Monoclinic Bi2OSe2 from first principles

Bi2OSe2 was derived from Bi2OS2 (C2/m) by replacing S by Se.

Structure relaxed by r2SCAN+D3(BJ) in our DFT code. Relaxed separately: the hybrid HSE06+D3(BJ) (our DFT code) and rVV10 (our DFT code).

Computing times, on virtual CPUs of a shared AMD EPYC server
Method | k-points | One run
r2SCAN+D3(BJ) (our DFT code) | 6×6×2 | 61 s on 1 CPU
rVV10 (our DFT code) | 6×6×2 | 41 s on 1 CPU
r2SCAN+rVV10 (VASP) | 6×6×2 | not given
DD-r2SCANH (our DFT code) | 4×4×1 | 68 s on 1 CPU
HSE06+D3(BJ) (our DFT code) | 5×5×2 | 72 s on 2 CPUs
One run is the wall time to compute the 10-atom cell from scratch, at fixed geometry with those k-points, plus any analysis of its bands, orbitals and charges, which differs between methods. One run of DD-r2SCANH (our DFT code) leaves out the run for its permittivity. Semilocal runs correct the energies, forces and stresses of HSE06+D3(BJ) (our DFT code) for a coarse k-mesh, and a single run's time leaves them out.

Spin-orbit coupling is left out of the properties listed below, though the crystal holds Bi. HSE06+D3(BJ) (our DFT code): In tests on layered crystals, this functional made a layer's own lattice about 1% too small, and put the layers about 3% too close. The HSE06+D3(BJ) k-mesh is coarse, which can put its gap about 0.05 eV off.

data_Bi2OSe2
_symmetry_space_group_name_H-M 'C2/m'
_symmetry_Int_Tables_number 12
_cell_length_a 11.41
_cell_length_b 4.194
_cell_length_c 10.85
_cell_angle_alpha 90
_cell_angle_beta 102.91
_cell_angle_gamma 90
loop_
_atom_site_label
_atom_site_fract_x
_atom_site_fract_y
_atom_site_fract_z
O1 0.2466 0 0.0687
Se1 0.351 0 0.4083
Se2 0.5747 0 0.1926
Bi1 0.1118 0 0.3799
Bi2 0.798 0 0.1325

Band gap (eV): r2SCAN+D3(BJ) gives 1.14, HSE06+D3(BJ) gives 1.27, rVV10 gives 0.63
Formation energy (eV/atom): r2SCAN+D3(BJ) gives −0.714, HSE06+D3(BJ) gives −0.650, rVV10 gives −0.663
Volume per atom (Å³): r2SCAN+D3(BJ) gives 25.31, HSE06+D3(BJ) gives 23.60, rVV10 gives 26.23
Bulk modulus (GPa): HSE06+D3(BJ) gives 36, rVV10 gives 29
Harmonic-mean electron mass (m_e): r2SCAN+D3(BJ) gives 0.226, HSE06+D3(BJ) gives 0.183, rVV10 gives 0.190
Harmonic-mean hole mass (m_e): rVV10 gives 1.37

In r2SCAN+D3(BJ) the gap is indirect; the valence edge is mainly Se p; the conduction edge is mainly Bi p.

At 0 K, r2SCAN+D3(BJ) finds no imaginary vibration at the zone centre.